Relaxed structures: WTe2

The crystal structure of WTe2 was changed from R3m to C2/m or trigonal prismatic (2H). The composition was held, and the atoms and the lattice relaxed within each structure's symmetry.

WTe2 (C2/m), relaxed in r2SCAN+rVV10 (VASP):
{"group": "C2/m", "cell": {"a": 14.842, "b": 3.497, "c": 6.288, "beta": 102.68}, "sites": [["Te", "4i", 0.1064, 0.5, 0.3438], ["Te", "4i", 0.1488, 0, 0.875], ["W", "4i", 0.243, 0, 0.3186]]}

WTe2 (C2/m), relaxed in rev-vdW-DF2 (Quantum ESPRESSO):
{"group": "C2/m", "cell": {"a": 14.671, "b": 3.502, "c": 6.295, "beta": 102.97}, "sites": [["Te", "4i", 0.1022, 0.5, 0.3405], ["Te", "4i", 0.147, 0, 0.8736], ["W", "4i", 0.2428, 0, 0.3196]]}
